Relaxed structures: Sn4GeSi3

In strained Sn4GeSi3, one Si atom in 12 (next to 3 Ge and 1 Si) was replaced by B, Al or Sb. All runs used one cell of 32 atoms, in which the atoms and the lattice normal to the strained plane relaxed.

Sn4GeSi3 (R3m), under +1% of biaxial strain in the (0001) plane, relaxed in PBEsol:
{"group": "R3m", "cell": {"a": 4.266, "c": 42.049}, "sites": [["Ge", "3a", 0, 0, 0.0528], ["Si", "3a", 0, 0, 0.315], ["Si", "3a", 0, 0, 0.3709], ["Si", "3a", 0, 0, 0.6344], ["Sn", "3a", 0, 0, 0.1158], ["Sn", "3a", 0, 0, 0.5726], ["Sn", "3a", 0, 0, 0.8112], ["Sn", "3a", 0, 0, 0.8773]]}

B substituting for Si (next to 3 Ge and 1 Si) in Sn4GeSi3 (R3m), under +1% of biaxial strain in the (0001) plane, 1 in 12, relaxed in PBEsol:
{"group": "R3m", "cell": {"a": 8.532, "c": 41.815}, "sites": [["B", "3a", 0, 0, 0.6307], ["Ge", "3a", 0, 0, 0.9474], ["Ge", "9b", 0.1824, 0.3648, 0.2824], ["Si", "3a", 0, 0, 0.3654], ["Si", "3a", 0, 0, 0.6795], ["Si", "9b", 0.0018, 0.5009, 0.6842], ["Si", "9b", 0.0025, 0.5013, 0.3649], ["Si", "9b", 0.1672, 0.3344, 0.9615], ["Sn", "3a", 0, 0, 0.1238], ["Sn", "3a", 0, 0, 0.1913], ["Sn", "3a", 0, 0, 0.4273], ["Sn", "3a", 0, 0, 0.884], ["Sn", "9b", 0.0013, 0.5006, 0.1887], ["Sn", "9b", 0.1671, 0.3343, 0.4557], ["Sn", "9b", 0.1673, 0.3346, 0.7603], ["Sn", "9b", 0.1693, 0.3385, 0.219]]}

Al substituting for Si (next to 3 Ge and 1 Si) in Sn4GeSi3 (R3m), under +1% of biaxial strain in the (0001) plane, 1 in 12, relaxed in PBEsol:
{"group": "R3m", "cell": {"a": 8.532, "c": 42.29}, "sites": [["Al", "3a", 0, 0, 0.6281], ["Ge", "3a", 0, 0, 0.947], ["Ge", "9b", 0.0031, 0.5016, 0.947], ["Si", "3a", 0, 0, 0.366], ["Si", "3a", 0, 0, 0.6855], ["Si", "9b", 0.0001, 0.5, 0.6843], ["Si", "9b", 0.0011, 0.5006, 0.3664], ["Si", "9b", 0.1695, 0.3391, 0.9616], ["Sn", "3a", 0, 0, 0.1225], ["Sn", "3a", 0, 0, 0.1876], ["Sn", "3a", 0, 0, 0.4276], ["Sn", "3a", 0, 0, 0.8841], ["Sn", "9b", 0.0022, 0.5011, 0.1892], ["Sn", "9b", 0.0051, 0.5025, 0.8845], ["Sn", "9b", 0.1667, 0.3334, 0.4564], ["Sn", "9b", 0.1669, 0.3338, 0.761]]}

Sb substituting for Si (next to 3 Ge and 1 Si) in Sn4GeSi3 (R3m), under +1% of biaxial strain in the (0001) plane, 1 in 12, relaxed in PBEsol:
{"group": "R3m", "cell": {"a": 8.532, "c": 42.163}, "sites": [["Ge", "3a", 0, 0, 0.9479], ["Ge", "9b", 0.0321, 0.5161, 0.946], ["Sb", "3a", 0, 0, 0.6255], ["Si", "3a", 0, 0, 0.3662], ["Si", "3a", 0, 0, 0.6868], ["Si", "9b", 0.0008, 0.5004, 0.6302], ["Si", "9b", 0.0009, 0.5004, 0.3657], ["Si", "9b", 0.1673, 0.3346, 0.0193], ["Sn", "3a", 0, 0, 0.1197], ["Sn", "3a", 0, 0, 0.1852], ["Sn", "3a", 0, 0, 0.4279], ["Sn", "3a", 0, 0, 0.885], ["Sn", "9b", 0.0011, 0.5006, 0.1236], ["Sn", "9b", 0.0062, 0.5031, 0.4273], ["Sn", "9b", 0.0093, 0.5047, 0.8833], ["Sn", "9b", 0.1667, 0.3334, 0.5232]]}
